Computed properties of Lu2TiAlO6 (Fm-3m)

Lu2TiAlO6 was derived from La2FeAlO6 (Fm-3m; itself made from LaAlO3 by substitution) by replacing Fe by Ti, then replacing La by Lu.

Method
VASP relaxed the cell in PBEsol, with PBE PAW potentials (O, Al, Ti_sv, Lu), a 520 eV cutoff, Gaussian smearing of 0.1 eV. A copy was also relaxed with the machine-learned potential SevenNet-l3i5.

Computing times, on virtual CPUs of a shared server
Method | k-points | One run
PBEsol (VASP) | 7×7×7 | 1.8 min on 2 CPUs
SevenNet-l3i5 | n/a | under 1 s on 1 CPU
One run is the wall time to compute the 10-atom cell from scratch, at fixed geometry with those k-points, plus any analysis of its bands, orbitals and charges, which differs between methods.

A machine-learned potential finds that this structure, once disturbed, distorts and gains at least 355 meV per atom. The density of states is a broadened average over interpolated bands, and can be 20% or more from the value at the Fermi level itself. In a related crystal, the density of states at E_F still moved on a denser k-mesh. PBEsol often misses the gap of magnetic compounds like this one. The spins were started parallel, and another order may lie lower.

Properties
Method | Formation energy (eV/atom) | Spin moment per atom (μB) | Volume per atom (Å³) | Density of states at E_F (states/eV per atom)
PBEsol | −3.034 | 0.06 | 10.50 | 0.41
SevenNet-l3i5 | −2.967 | n/a | 10.65 | n/a

It has no band gap in PBEsol, and the states at the Fermi level are mainly Ti d and Lu d.

Stability
At 0 K, SevenNet-l3i5 finds it unstable, with imaginary vibration at the zone centre (down to 323i cm⁻¹).

Structure
The crystal is cubic (Fm-3m). Its primitive cell in JSON:
{"lattice_angstrom": [[0.0, 3.7448, 3.7448], [3.7448, 0.0, 3.7448], [3.7448, 3.7448, 0.0]], "species": ["O", "O", "O", "O", "O", "O", "Al", "Ti", "Lu", "Lu"], "fractional": [[0.2565, 0.7435, 0.2565], [0.2565, 0.2565, 0.7435], [0.7435, 0.2565, 0.2565], [0.7435, 0.2565, 0.7435], [0.7435, 0.7435, 0.2565], [0.2565, 0.7435, 0.7435], [0.5, 0.5, 0.5], [0.0, 0.0, 0.0], [0.25, 0.25, 0.25], [0.75, 0.75, 0.75]]}